Relaxed structures: FeCo2NiB2

In FeCo2NiB2, one Fe atom in 6 was replaced by Al, Cr or Ru. All runs used one cell of 36 atoms, in which the atoms and the lattice relaxed.

Al substituting for Fe in FeCo2NiB2 (Cm), 1 in 6, spin-polarized, relaxed in PBEsol:
36
Lattice="-6.9242 0 -0.0003 -0.0002 0 -7.066 3.4621 -6.2738 0.0002" pbc="T T T"
Co -1.763 -4.18 -6.486
Co -5.225 -2.093 -6.486
Co -1.792 0 -6.509
Fe -4.058 -4.174 -5.298
Co 0.554 -4.213 -5.281
Co -2.909 -2.061 -5.281
Fe -0.595 -2.1 -5.298
Co -6.415 0 -5.289
Al -4.115 0 -5.305
Ni -1.763 -4.178 -4.128
Ni -5.225 -2.096 -4.128
Ni -1.807 0 -4.129
B -3.449 -5.267 -3.526
B 0.015 -3.174 -3.521
B -3.447 -3.1 -3.521
B 0.013 -1.006 -3.526
B 0.025 -5.108 -3.443
B -3.437 -1.166 -3.443
Co 1.787 -4.187 -2.96
Co -1.675 -2.086 -2.96
Co -5.137 0 -2.978
Co -2.881 -4.196 -1.76
Fe -0.598 -4.152 -1.756
Fe -4.06 -2.122 -1.756
Co 0.581 -2.078 -1.76
Fe -0.6 0 -1.764
Co -2.908 0 -1.75
Ni 1.788 -4.178 -0.609
Ni -1.674 -2.096 -0.609
Ni -5.154 0 -0.589
B 0.039 -5.097 -0.072
B -3.423 -1.177 -0.072
B -3.452 -5.257 0
B 0.022 -3.17 -0.002
B -3.44 -3.103 -0.002
B 0.01 -1.017 0

Cr substituting for Fe in FeCo2NiB2 (Cm), 1 in 6, spin-polarized, relaxed in PBEsol:
36
Lattice="-6.9219 0 -0.0013 -0.0013 0 -7.0681 3.4609 -6.2502 0.0007" pbc="T T T"
B -3.452 -5.213 -7.061
B -3.452 -3.12 -7.06
B 0.009 -3.13 -7.06
B 0.009 -1.038 -7.061
Co -1.731 -4.17 -6.488
Co -5.192 -2.08 -6.488
Co -1.744 0 -6.497
Fe -4.052 -4.17 -5.3
Co 0.556 -4.185 -5.281
Co -2.905 -2.065 -5.282
Fe -0.591 -2.08 -5.3
Co -6.334 0 -5.288
Cr -4.094 0 -5.307
Ni -1.734 -4.16 -4.135
Ni -5.195 -2.09 -4.135
Ni -1.749 0 -4.136
B -3.455 -5.214 -3.537
B 0.013 -5.188 -3.508
B -3.452 -3.126 -3.533
B 0.009 -3.124 -3.532
B -3.448 -1.062 -3.509
B 0.006 -1.036 -3.536
Co -5.184 0 -2.969
Co 1.738 -4.171 -2.949
Co -1.723 -2.08 -2.949
Co -2.887 -4.175 -1.751
Fe -0.586 -4.156 -1.765
Fe -4.047 -2.094 -1.765
Co 0.574 -2.075 -1.75
Co -2.893 0 -1.752
Fe -0.588 0 -1.766
Ni 1.742 -4.165 -0.606
Ni -1.719 -2.085 -0.607
Ni -5.185 0 -0.608
B 0.016 -5.181 -0.02
B -3.444 -1.07 -0.021

Ru substituting for Fe in FeCo2NiB2 (Cm), 1 in 6, spin-polarized, relaxed in PBEsol:
36
Lattice="-6.9574 0 -0.0027 -0.0027 0 -7.0575 3.4787 -6.3024 0.0014" pbc="T T T"
Co -1.746 -4.193 -6.496
Co -5.224 -2.109 -6.498
Co -1.703 0 -6.508
Fe -4.082 -4.216 -5.29
Co 0.578 -4.14 -5.281
Co -2.9 -2.162 -5.282
Fe -0.604 -2.086 -5.289
Co -6.427 0 -5.274
Ru -4.062 0 -5.293
Ni -1.749 -4.197 -4.121
Ni -5.228 -2.105 -4.123
Ni -1.719 0 -4.101
B -3.477 -5.244 -3.518
B 0.024 -5.214 -3.512
B -3.472 -3.154 -3.521
B 0.007 -3.149 -3.52
B -3.455 -1.088 -3.513
B 0.002 -1.059 -3.517
Co 1.743 -4.194 -2.951
Co -1.736 -2.108 -2.953
Co -5.245 0 -2.936
Co -2.912 -4.203 -1.75
Fe -0.595 -4.197 -1.763
Fe -4.074 -2.105 -1.765
Fe -0.59 0 -1.758
Co 0.567 -2.099 -1.749
Co -2.912 0 -1.748
Ni 1.739 -4.199 -0.605
Ni -1.739 -2.103 -0.607
Ni -5.231 0 -0.614
B -3.467 -5.236 -0.003
B 0.023 -5.212 -0.011
B -3.47 -3.161 -0.004
B 0.009 -3.142 -0.002
B -3.456 -1.09 -0.013
B 0.011 -1.066 -0.002
